Relaxed structures: Yb2CN2O2

In Yb2CN2O2, one C atom in 4 was replaced by B or Si. All runs used one cell of 28 atoms, in which the atoms and the lattice relaxed.

Yb2CN2O2 (P-3m1), relaxed in r2SCAN:
{"group": "P-3m1", "cell": {"a": 3.644, "c": 8.155}, "sites": [["C", "1a", 0, 0, 0], ["N", "2c", 0, 0, 0.1504], ["O", "2d", "1/3", "2/3", 0.6027], ["Yb", "2d", "1/3", "2/3", 0.3234]]}

Yb2CN2O2 (P-3m1), relaxed in PBEsol:
{"group": "P-3m1", "cell": {"a": 3.627, "c": 8.125}, "sites": [["C", "1a", 0, 0, 0], ["N", "2c", 0, 0, 0.1517], ["O", "2d", "1/3", "2/3", 0.6026], ["Yb", "2d", "1/3", "2/3", 0.324]]}

Yb2CN2O2 (P-3m1), relaxed in HSE06:
{"group": "P-3m1", "cell": {"a": 3.675, "c": 8.079}, "sites": [["C", "1a", 0, 0, 0], ["N", "2c", 0, 0, 0.1513], ["O", "2d", "1/3", "2/3", 0.3972], ["Yb", "2d", "1/3", "2/3", 0.6787]]}

B substituting for C in Yb2CN2O2 (P-3m1), 1 in 4, relaxed in r2SCAN (doubtful: the run may have ended in a false, metastable or unconverged electronic or spin state):
{"group": "P-3m1", "cell": {"a": 7.27, "c": 8.154}, "sites": [["B", "1a", 0, 0, 0], ["C", "3e", 0, 0.5, 0], ["N", "2c", 0, 0, 0.1636], ["N", "6i", 0.0016, 0.5008, 0.8497], ["O", "2d", "1/3", "2/3", 0.3946], ["O", "6i", 0.1677, 0.3354, 0.6007], ["Yb", "2d", "1/3", "2/3", 0.6742], ["Yb", "6i", 0.1648, 0.3296, 0.3204]]}

B substituting for C in Yb2CN2O2 (P-3m1), 1 in 4, relaxed in PBEsol (doubtful: the run may have ended in a false, metastable or unconverged electronic or spin state):
{"group": "P-3m1", "cell": {"a": 7.233, "c": 8.129}, "sites": [["B", "1a", 0, 0, 0], ["C", "3e", 0, 0.5, 0], ["N", "2c", 0, 0, 0.1647], ["N", "6i", 0.0022, 0.5011, 0.8484], ["O", "2d", "1/3", "2/3", 0.3941], ["O", "6i", 0.1676, 0.3352, 0.6003], ["Yb", "2d", "1/3", "2/3", 0.6732], ["Yb", "6i", 0.1647, 0.3293, 0.3209]]}

B substituting for C in Yb2CN2O2 (P-3m1), 1 in 4, relaxed in HSE06 (doubtful: the run may have ended in a false, metastable or unconverged electronic or spin state):
{"group": "P-3m1", "cell": {"a": 7.327, "c": 8.072}, "sites": [["B", "1a", 0, 0, 0], ["C", "3e", 0, 0.5, 0], ["N", "2c", 0, 0, 0.1655], ["N", "6i", 0.0007, 0.5004, 0.1512], ["O", "2d", "1/3", "2/3", 0.3974], ["O", "6i", 0.1683, 0.3366, 0.6026], ["Yb", "2d", "1/3", "2/3", 0.679], ["Yb", "6i", 0.1656, 0.3312, 0.3188]]}

Si substituting for C in Yb2CN2O2 (P-3m1), 1 in 4, relaxed in r2SCAN:
{"group": "P-3m1", "cell": {"a": 7.291, "c": 8.356}, "sites": [["C", "3e", 0, 0.5, 0], ["N", "2c", 0, 0, 0.1888], ["N", "6i", 0.0001, 0.5, 0.1472], ["O", "2d", "1/3", "2/3", 0.3978], ["O", "6i", 0.1694, 0.3388, 0.5999], ["Si", "1a", 0, 0, 0], ["Yb", "2d", "1/3", "2/3", 0.6786], ["Yb", "6i", 0.1669, 0.3337, 0.3294]]}

Si substituting for C in Yb2CN2O2 (P-3m1), 1 in 4, relaxed in PBEsol:
{"group": "P-3m1", "cell": {"a": 7.255, "c": 8.322}, "sites": [["C", "3e", 0, 0.5, 0], ["N", "2c", 0, 0, 0.1908], ["N", "6i", 0, 0.5, 0.1486], ["O", "2d", "1/3", "2/3", 0.3978], ["O", "6i", 0.1693, 0.3387, 0.5998], ["Si", "1a", 0, 0, 0], ["Yb", "2d", "1/3", "2/3", 0.6779], ["Yb", "6i", 0.1669, 0.3338, 0.3297]]}

Si substituting for C in Yb2CN2O2 (P-3m1), 1 in 4, relaxed in HSE06:
{"group": "P-3m1", "cell": {"a": 7.334, "c": 8.3}, "sites": [["C", "3e", 0, 0.5, 0], ["N", "2c", 0, 0, 0.1893], ["N", "6i", 0.0016, 0.5008, 0.1476], ["O", "2d", "1/3", "2/3", 0.4001], ["O", "6i", 0.1698, 0.3396, 0.6005], ["Si", "1a", 0, 0, 0], ["Yb", "2d", "1/3", "2/3", 0.6806], ["Yb", "6i", 0.1673, 0.3347, 0.3275]]}
